SrSiN2 (Cmce)

This crystal was derived from BaSiN2 (Cmce) by replacing Ba by Sr.

Structure relaxed by PBEsol in the program VASP. Also run on that structure: the hybrid HSE06@PBE (GPAW) and GLLB-SC (GPAW). Relaxed separately: the machine-learned potential PET-MAD-S 1.6.

Computing times, on virtual CPUs of a shared server
Method | k-points | One run
PBEsol (VASP) | 5×5×3 | not given
GLLB-SC (GPAW) | 5×5×3 | 14 min on 2 CPUs
HSE06@PBE (GPAW) | 3×3×2 | 3.7 min on 4 CPUs
PET-MAD-S 1.6 | n/a | under 1 s on 1 CPU
One run is the wall time to compute the 16-atom cell from scratch, at fixed geometry with those k-points, plus any analysis of its bands, orbitals and charges, which differs between methods.

data_SrSiN2
_symmetry_space_group_name_H-M 'Cmce'
_symmetry_Int_Tables_number 64
_cell_length_a 5.49
_cell_length_b 11.011
_cell_length_c 7.204
_cell_angle_alpha 90
_cell_angle_beta 90
_cell_angle_gamma 90
loop_
_atom_site_label
_atom_site_fract_x
_atom_site_fract_y
_atom_site_fract_z
N1 0.25 0.3836 0.25
N2 0 0.1023 0.0948
Si1 0 0.4442 0.3584
Sr1 0 0.1705 0.432

Band gap (eV): PBEsol gives 2.57, HSE06@PBE gives 3.91, GLLB-SC gives 5.17
Formation energy (eV/atom): PBEsol gives −1.331, PET-MAD-S 1.6 gives −1.419
Volume per atom (Å³): PBEsol gives 13.61, PET-MAD-S 1.6 gives 13.74
Harmonic-mean electron mass (m_e): PBEsol gives 0.416, GLLB-SC gives 0.435
Harmonic-mean hole mass (m_e): PBEsol gives 0.87, GLLB-SC gives 1.09

In PBEsol the gap is indirect; the valence edge is mainly N p; the conduction edge is mainly N s, Sr s and Sr d.

A sample of this composition has been made, with a cell that fits P21/c (Gál et al., 2004).

At 0 K, PET-MAD-S 1.6 finds it unstable against strain.